Relaxed structures: HgZnSe2

Shear strain was applied to HgZnSe2 between [11-20] and [1-100]. The strain is the decrease of the right angle between them, in hundredths of a radian. Indices refer to the conventional cell of the ordered crystal (P3m1). Only the atoms relaxed in the strained cells.

HgZnSe2 (P3m1), +1.5% shear strain between [11-20] and [1-100], relaxed in PBEsol (VASP):
4
Lattice="2.0993 3.6051 0 2.0455 -3.574 0 0 0 -6.8762" pbc="T T T"
Zn 2.088 1.211 -6.854
Se 0.017 -0.001 -6.132
Hg 4.142 0.032 -3.504
Se 2.061 1.213 -2.42

HgZnSe2 (P3m1), +3% shear strain between [11-20] and [1-100], relaxed in PBEsol (VASP):
4
Lattice="2.1263 3.6206 0 2.0186 -3.5585 0 0 0 -6.8762" pbc="T T T"
Zn 2.104 1.225 -6.854
Se 0.034 -0.002 -6.132
Hg 4.139 0.065 -3.504
Se 2.049 1.23 -2.419

HgZnSe2 (P3m1), +4.5% shear strain between [11-20] and [1-100], relaxed in PBEsol (VASP):
4
Lattice="2.1532 3.6362 0 1.9917 -3.5429 0 0 0 -6.8762" pbc="T T T"
Zn 2.12 1.239 -6.855
Se 0.052 -0.005 -6.131
Hg 4.136 0.098 -3.504
Se 2.036 1.247 -2.419
